Relaxed structures: CaCu4In

Hydrostatic pressure was applied to CaCu4In. The atoms and the lattice relaxed at each pressure.

CaCu4In (F-43m), relaxed in r2SCAN (VASP):
{"group": "F-43m", "cell": {"a": 7.196}, "sites": [["Ca", "4a", 0, 0, 0], ["Cu", "16e", 0.1243, 0.1243, 0.6243], ["In", "4c", 0.25, 0.25, 0.25]]}

CaCu4In (F-43m), relaxed in PBEsol (GPAW):
{"group": "F-43m", "cell": {"a": 7.154}, "sites": [["Ca", "4a", 0, 0, 0], ["Cu", "16e", 0.1243, 0.1243, 0.6243], ["In", "4c", 0.25, 0.25, 0.25]]}

CaCu4In (F-43m), relaxed in MS1 (VASP):
{"group": "F-43m", "cell": {"a": 7.178}, "sites": [["Ca", "4a", 0, 0, 0], ["Cu", "16e", 0.124, 0.124, 0.624], ["In", "4c", 0.25, 0.25, 0.25]]}

CaCu4In (F-43m), at 2 GPa, relaxed in r2SCAN (VASP):
{"group": "F-43m", "cell": {"a": 7.149}, "sites": [["Ca", "4a", 0, 0, 0], ["Cu", "16e", 0.1243, 0.1243, 0.6243], ["In", "4c", 0.25, 0.25, 0.25]]}

CaCu4In (F-43m), at 2 GPa, relaxed in PBEsol (GPAW):
{"group": "F-43m", "cell": {"a": 7.108}, "sites": [["Ca", "4a", 0, 0, 0], ["Cu", "16e", 0.1244, 0.1244, 0.6244], ["In", "4c", 0.25, 0.25, 0.25]]}

CaCu4In (F-43m), at 2 GPa, relaxed in MS1 (VASP):
{"group": "F-43m", "cell": {"a": 7.13}, "sites": [["Ca", "4a", 0, 0, 0], ["Cu", "16e", 0.124, 0.124, 0.624], ["In", "4c", 0.25, 0.25, 0.25]]}

CaCu4In (F-43m), at 4 GPa, relaxed in r2SCAN (VASP):
{"group": "F-43m", "cell": {"a": 7.106}, "sites": [["Ca", "4a", 0, 0, 0], ["Cu", "16e", 0.1243, 0.1243, 0.6243], ["In", "4c", 0.25, 0.25, 0.25]]}

CaCu4In (F-43m), at 4 GPa, relaxed in PBEsol (GPAW):
{"group": "F-43m", "cell": {"a": 7.067}, "sites": [["Ca", "4a", 0, 0, 0], ["Cu", "16e", 0.1244, 0.1244, 0.6244], ["In", "4c", 0.25, 0.25, 0.25]]}

CaCu4In (F-43m), at 4 GPa, relaxed in MS1 (VASP):
{"group": "F-43m", "cell": {"a": 7.087}, "sites": [["Ca", "4a", 0, 0, 0], ["Cu", "16e", 0.1241, 0.1241, 0.6241], ["In", "4c", 0.25, 0.25, 0.25]]}

CaCu4In (F-43m), at 6 GPa, relaxed in r2SCAN (VASP):
{"group": "F-43m", "cell": {"a": 7.067}, "sites": [["Ca", "4a", 0, 0, 0], ["Cu", "16e", 0.1243, 0.1243, 0.6243], ["In", "4c", 0.25, 0.25, 0.25]]}

CaCu4In (F-43m), at 6 GPa, relaxed in PBEsol (GPAW):
{"group": "F-43m", "cell": {"a": 7.029}, "sites": [["Ca", "4a", 0, 0, 0], ["Cu", "16e", 0.1244, 0.1244, 0.6244], ["In", "4c", 0.25, 0.25, 0.25]]}

CaCu4In (F-43m), at 6 GPa, relaxed in MS1 (VASP):
{"group": "F-43m", "cell": {"a": 7.05}, "sites": [["Ca", "4a", 0, 0, 0], ["Cu", "16e", 0.1244, 0.1244, 0.6244], ["In", "4c", 0.25, 0.25, 0.25]]}
